Relaxed structures: Ga4Al2P3As3

In Ga4Al2P3As3, one P atom in 9 (site 3 of 3) was replaced by Si or Ge. All runs used one cell of 36 atoms, in which the atoms and the lattice relaxed.

Ga4Al2P3As3 (P3m1), relaxed in PBEsol+D3(BJ) (GPAW):
{"group": "P3m1", "cell": {"a": 3.902, "c": 19.29}, "sites": [["Al", "1c", "2/3", "1/3", 0.6733], ["Al", "1c", "2/3", "1/3", 0.9974], ["As", "1b", "1/3", "2/3", 0.2866], ["As", "1b", "1/3", "2/3", 0.629], ["As", "1c", "2/3", "1/3", 0.4578], ["Ga", "1b", "1/3", "2/3", 0.1598], ["Ga", "1b", "1/3", "2/3", 0.5025], ["Ga", "1b", "1/3", "2/3", 0.8359], ["Ga", "1c", "2/3", "1/3", 0.3312], ["P", "1b", "1/3", "2/3", 0.9588], ["P", "1c", "2/3", "1/3", 0.1199], ["P", "1c", "2/3", "1/3", 0.7956]]}

Si substituting for P (site 3 of 3) in Ga4Al2P3As3 (P3m1), 1 in 9, relaxed in r2SCAN (VASP):
{"group": "P31m", "cell": {"a": 6.79, "c": 19.522}, "sites": [["Al", "1a", 0, 0, 0.6712], ["Al", "1a", 0, 0, 0.9967], ["Al", "2b", "1/3", "2/3", 0.6744], ["Al", "2b", "1/3", "2/3", 0.9987], ["As", "1a", 0, 0, 0.4578], ["As", "2b", "1/3", "2/3", 0.4561], ["As", "3c", 0, 0.3324, 0.2864], ["As", "3c", 0, 0.3356, 0.6272], ["Ga", "1a", 0, 0, 0.3322], ["Ga", "2b", "1/3", "2/3", 0.3307], ["Ga", "3c", 0, 0.3325, 0.1599], ["Ga", "3c", 0, 0.3327, 0.8371], ["Ga", "3c", 0, 0.3355, 0.5024], ["P", "1a", 0, 0, 0.1197], ["P", "2b", "1/3", "2/3", 0.1211], ["P", "2b", "1/3", "2/3", 0.7963], ["P", "3c", 0, 0.3359, 0.9594], ["Si", "1a", 0, 0, 0.7946]]}

Si substituting for P (site 3 of 3) in Ga4Al2P3As3 (P3m1), 1 in 9, relaxed in PBEsol (VASP):
{"group": "P31m", "cell": {"a": 6.783, "c": 19.484}, "sites": [["Al", "1a", 0, 0, 0.6718], ["Al", "1a", 0, 0, 0.9963], ["Al", "2b", "1/3", "2/3", 0.6752], ["Al", "2b", "1/3", "2/3", 0.9986], ["As", "1a", 0, 0, 0.458], ["As", "2b", "1/3", "2/3", 0.4559], ["As", "3c", 0, 0.3321, 0.286], ["As", "3c", 0, 0.3357, 0.6272], ["Ga", "1a", 0, 0, 0.3322], ["Ga", "2b", "1/3", "2/3", 0.3304], ["Ga", "3c", 0, 0.3322, 0.1593], ["Ga", "3c", 0, 0.3331, 0.8369], ["Ga", "3c", 0, 0.3358, 0.5024], ["P", "1a", 0, 0, 0.1196], ["P", "2b", "1/3", "2/3", 0.1212], ["P", "2b", "1/3", "2/3", 0.7972], ["P", "3c", 0, 0.336, 0.9593], ["Si", "1a", 0, 0, 0.7954]]}

Si substituting for P (site 3 of 3) in Ga4Al2P3As3 (P3m1), 1 in 9, relaxed in PBEsol+D3(BJ) (GPAW):
{"group": "P31m", "cell": {"a": 6.752, "c": 19.414}, "sites": [["Al", "1a", 0, 0, 0.6713], ["Al", "1a", 0, 0, 0.9962], ["Al", "2b", "1/3", "2/3", 0.6751], ["Al", "2b", "1/3", "2/3", 0.9986], ["As", "1a", 0, 0, 0.4581], ["As", "2b", "1/3", "2/3", 0.4558], ["As", "3c", 0, 0.332, 0.2859], ["As", "3c", 0, 0.3361, 0.6276], ["Ga", "1a", 0, 0, 0.3325], ["Ga", "2b", "1/3", "2/3", 0.3305], ["Ga", "3c", 0, 0.3321, 0.1594], ["Ga", "3c", 0, 0.3326, 0.8372], ["Ga", "3c", 0, 0.336, 0.5027], ["P", "1a", 0, 0, 0.1189], ["P", "2b", "1/3", "2/3", 0.1207], ["P", "2b", "1/3", "2/3", 0.7966], ["P", "3c", 0, 0.3359, 0.9599], ["Si", "1a", 0, 0, 0.7944]]}

Ge substituting for P (site 3 of 3) in Ga4Al2P3As3 (P3m1), 1 in 9, spin-polarized, relaxed in r2SCAN (VASP):
{"group": "P31m", "cell": {"a": 6.796, "c": 19.533}, "sites": [["Al", "1a", 0, 0, 0.6696], ["Al", "1a", 0, 0, 0.9968], ["Al", "2b", "1/3", "2/3", 0.6742], ["Al", "2b", "1/3", "2/3", 0.9992], ["As", "1a", 0, 0, 0.4579], ["As", "2b", "1/3", "2/3", 0.4558], ["As", "3c", 0, 0.3321, 0.2864], ["As", "3c", 0, 0.3363, 0.6269], ["Ga", "1a", 0, 0, 0.3323], ["Ga", "2b", "1/3", "2/3", 0.3305], ["Ga", "3c", 0, 0.3323, 0.16], ["Ga", "3c", 0, 0.3359, 0.502], ["Ga", "3c", 0, 0.3359, 0.8378], ["Ge", "1a", 0, 0, 0.7938], ["P", "1a", 0, 0, 0.1197], ["P", "2b", "1/3", "2/3", 0.1214], ["P", "2b", "1/3", "2/3", 0.7963], ["P", "3c", 0, 0.3362, 0.9599]]}

Ge substituting for P (site 3 of 3) in Ga4Al2P3As3 (P3m1), 1 in 9, spin-polarized, relaxed in PBEsol (VASP):
{"group": "P31m", "cell": {"a": 6.787, "c": 19.512}, "sites": [["Al", "1a", 0, 0, 0.67], ["Al", "1a", 0, 0, 0.9964], ["Al", "2b", "1/3", "2/3", 0.675], ["Al", "2b", "1/3", "2/3", 0.9992], ["As", "1a", 0, 0, 0.4581], ["As", "2b", "1/3", "2/3", 0.4555], ["As", "3c", 0, 0.3318, 0.2861], ["As", "3c", 0, 0.3366, 0.6268], ["Ga", "1a", 0, 0, 0.3324], ["Ga", "2b", "1/3", "2/3", 0.3301], ["Ga", "3c", 0, 0.332, 0.1596], ["Ga", "3c", 0, 0.3364, 0.5021], ["Ga", "3c", 0, 0.3364, 0.8378], ["Ge", "1a", 0, 0, 0.7944], ["P", "1a", 0, 0, 0.1195], ["P", "2b", "1/3", "2/3", 0.1216], ["P", "2b", "1/3", "2/3", 0.7971], ["P", "3c", 0, 0.3364, 0.9597]]}

Ge substituting for P (site 3 of 3) in Ga4Al2P3As3 (P3m1), 1 in 9, spin-polarized, relaxed in PBEsol+D3(BJ) (GPAW):
{"group": "P31m", "cell": {"a": 6.756, "c": 19.428}, "sites": [["Al", "1a", 0, 0, 0.6696], ["Al", "1a", 0, 0, 0.9962], ["Al", "2b", "1/3", "2/3", 0.675], ["Al", "2b", "1/3", "2/3", 0.9991], ["As", "1a", 0, 0, 0.4583], ["As", "2b", "1/3", "2/3", 0.4555], ["As", "3c", 0, 0.3315, 0.2859], ["As", "3c", 0, 0.3369, 0.6272], ["Ga", "1a", 0, 0, 0.3328], ["Ga", "2b", "1/3", "2/3", 0.3302], ["Ga", "3c", 0, 0.3318, 0.1596], ["Ga", "3c", 0, 0.3353, 0.8379], ["Ga", "3c", 0, 0.3365, 0.5024], ["Ge", "1a", 0, 0, 0.7937], ["P", "1a", 0, 0, 0.1188], ["P", "2b", "1/3", "2/3", 0.1211], ["P", "2b", "1/3", "2/3", 0.7965], ["P", "3c", 0, 0.3363, 0.9603]]}
